Relaxed structures: WMoGeSi3

Biaxial strain was applied to WMoGeSi3 in the (001) plane. Positive strain is tensile. The atoms and the rest of the lattice relaxed, so that the only stress is the imposed one.

WMoGeSi3 (P4mm), -2% biaxial strain in the (001) plane, relaxed in r2SCAN (VASP):
{"group": "P4mm", "cell": {"a": 3.173, "c": 7.974}, "sites": [["Ge", "1a", 0, 0, 0.6649], ["Mo", "1a", 0, 0, 0.0023], ["Si", "1a", 0, 0, 0.3308], ["Si", "1b", 0.5, 0.5, 0.1663], ["Si", "1b", 0.5, 0.5, 0.8429], ["W", "1b", 0.5, 0.5, 0.4928]]}

WMoGeSi3 (P4mm), -2% biaxial strain in the (001) plane, relaxed in LDA (VASP):
{"group": "P4mm", "cell": {"a": 3.149, "c": 7.954}, "sites": [["Ge", "1a", 0, 0, 0.6654], ["Mo", "1a", 0, 0, 0.0023], ["Si", "1a", 0, 0, 0.3307], ["Si", "1b", 0.5, 0.5, 0.1659], ["Si", "1b", 0.5, 0.5, 0.8425], ["W", "1b", 0.5, 0.5, 0.4932]]}

WMoGeSi3 (P4mm), -1% biaxial strain in the (001) plane, relaxed in r2SCAN (VASP):
{"group": "P4mm", "cell": {"a": 3.205, "c": 7.94}, "sites": [["Ge", "1a", 0, 0, 0.6646], ["Mo", "1a", 0, 0, 0.0023], ["Si", "1a", 0, 0, 0.331], ["Si", "1b", 0.5, 0.5, 0.1661], ["Si", "1b", 0.5, 0.5, 0.8428], ["W", "1b", 0.5, 0.5, 0.4931]]}

WMoGeSi3 (P4mm), -1% biaxial strain in the (001) plane, relaxed in LDA (VASP):
{"group": "P4mm", "cell": {"a": 3.181, "c": 7.916}, "sites": [["Ge", "1a", 0, 0, 0.665], ["Mo", "1a", 0, 0, 0.0022], ["Si", "1a", 0, 0, 0.331], ["Si", "1b", 0.5, 0.5, 0.1657], ["Si", "1b", 0.5, 0.5, 0.8424], ["W", "1b", 0.5, 0.5, 0.4936]]}

WMoGeSi3 (P4mm), +1% biaxial strain in the (001) plane, relaxed in r2SCAN (VASP):
{"group": "P4mm", "cell": {"a": 3.27, "c": 7.882}, "sites": [["Ge", "1a", 0, 0, 0.6641], ["Mo", "1a", 0, 0, 0.0022], ["Si", "1a", 0, 0, 0.3315], ["Si", "1b", 0.5, 0.5, 0.1658], ["Si", "1b", 0.5, 0.5, 0.8426], ["W", "1b", 0.5, 0.5, 0.4938]]}

WMoGeSi3 (P4mm), +1% biaxial strain in the (001) plane, relaxed in LDA (VASP):
{"group": "P4mm", "cell": {"a": 3.245, "c": 7.852}, "sites": [["Ge", "1a", 0, 0, 0.6645], ["Mo", "1a", 0, 0, 0.0021], ["Si", "1a", 0, 0, 0.3315], ["Si", "1b", 0.5, 0.5, 0.1655], ["Si", "1b", 0.5, 0.5, 0.8421], ["W", "1b", 0.5, 0.5, 0.4943]]}

WMoGeSi3 (P4mm), +2% biaxial strain in the (001) plane, relaxed in r2SCAN (VASP):
{"group": "P4mm", "cell": {"a": 3.302, "c": 7.857}, "sites": [["Ge", "1a", 0, 0, 0.6638], ["Mo", "1a", 0, 0, 0.0022], ["Si", "1a", 0, 0, 0.3317], ["Si", "1b", 0.5, 0.5, 0.1657], ["Si", "1b", 0.5, 0.5, 0.8425], ["W", "1b", 0.5, 0.5, 0.4941]]}

WMoGeSi3 (P4mm), +2% biaxial strain in the (001) plane, relaxed in LDA (VASP):
{"group": "P4mm", "cell": {"a": 3.277, "c": 7.825}, "sites": [["Ge", "1a", 0, 0, 0.6643], ["Mo", "1a", 0, 0, 0.0021], ["Si", "1a", 0, 0, 0.3317], ["Si", "1b", 0.5, 0.5, 0.1654], ["Si", "1b", 0.5, 0.5, 0.8419], ["W", "1b", 0.5, 0.5, 0.4946]]}

WMoGeSi3 (P4mm), +2% biaxial strain in the (001) plane, other dimensions held, relaxed in r2SCAN (VASP):
{"group": "P4mm", "cell": {"a": 3.302, "c": 7.91}, "sites": [["Ge", "1a", 0, 0, 0.6636], ["Mo", "1a", 0, 0, 0.0023], ["Si", "1a", 0, 0, 0.3318], ["Si", "1b", 0.5, 0.5, 0.1657], ["Si", "1b", 0.5, 0.5, 0.843], ["W", "1b", 0.5, 0.5, 0.4936]]}

WMoGeSi3 (P4mm), +2% biaxial strain in the (001) plane, other dimensions held, relaxed in LDA (VASP):
{"group": "P4mm", "cell": {"a": 3.277, "c": 7.88}, "sites": [["Ge", "1a", 0, 0, 0.664], ["Mo", "1a", 0, 0, 0.0022], ["Si", "1a", 0, 0, 0.3318], ["Si", "1b", 0.5, 0.5, 0.1654], ["Si", "1b", 0.5, 0.5, 0.8424], ["W", "1b", 0.5, 0.5, 0.4942]]}
